W2Mo4Co3Ru (Amm2)

This crystal was derived from WMo2Co2 (Imm2; itself made from Mo by substitution) by replacing 25% of the Co by Ru in an ordered pattern.

How was it computed?
Our DFT code relaxed the cell in r2SCAN, with our DFT code's soft PAW datasets, plane waves to 500 eV, Gaussian smearing of 0.1 eV. A copy was also relaxed with the hybrid HSE06 (our DFT code).

Computing times, on virtual CPUs of a shared AMD EPYC server
Method | k-points | One run
r2SCAN (our DFT code) | 7×7×7 | 2.5 min on 2 CPUs
r2SCAN+rVV10 (our DFT code) | 7×7×7 | 89 s on 2 CPUs
HSE06 (our DFT code) | 7×7×7 | 1.8 min on 16 CPUs
One run is the wall time to compute the 10-atom cell from scratch, at fixed geometry with those k-points, plus any analysis of its bands, orbitals and charges, which differs between methods.

A machine-learned potential finds that this structure, once disturbed, distorts and gains at least 6 meV per atom. r2SCAN tends to overstate a metal's moments. HSE06 tends to make a metal's bands too wide and its moments too large, so a GGA is often nearer to measurement. The density of states is a broadened average over interpolated bands, and can be 20% or more from the value at the Fermi level itself. Bulk W2Mo4Co3Ru was computed with parallel spins. At its relaxed geometry under PBEsol, the lower of two antiparallel starts ends within 15 meV per magnetic atom, so the true order is left open. That test may not hold for r2SCAN, which finds much larger moments.

Where are the atoms?
The crystal is orthorhombic (Amm2). Its primitive cell in fractional coordinates:
a, b, c = 4.444, 4.443, 7.5 Å; α, β, γ = 90°, 107.23°, 90°
Ru 0.1028 0.5 0.2055
Co 0.6067 0 0.2134
Co 0.1994 0 0.3989
Co 0.6967 0.5 0.3934
Mo 0.2902 0.5 0.5805
Mo 0.7905 0 0.5811
Mo 0.3999 0 0.7999
Mo 0.8954 0.5 0.7908
W 0.0091 0 0.0183
W 0.5092 0.5 0.0184

What does the calculation predict?
Property | r2SCAN | HSE06
Formation energy (eV/atom) | 0.123 | 0.086
Spin moment per atom (μB) | 0.48 | 0.51
Volume per atom (Å³) | 14.14 | 14.24
Density of states within 0.4 eV of E_F (states/eV per atom) | 0.76 | 0.33

It has no band gap in r2SCAN, and the states at the Fermi level are mainly Co d and Mo d. It has none in HSE06 either. Local-orbital PBEsol in the program SIESTA disagrees on the density of states within 0.4 eV of E_F, giving 1.10 states/eV per atom.

What is known of its stability?
At 0 K, r2SCAN finds no imaginary vibration at the zone centre, though PBEsol in our DFT code finds it unstable, with imaginary vibration at the zone centre (down to 95i cm⁻¹). In r2SCAN it is unstable against its elements.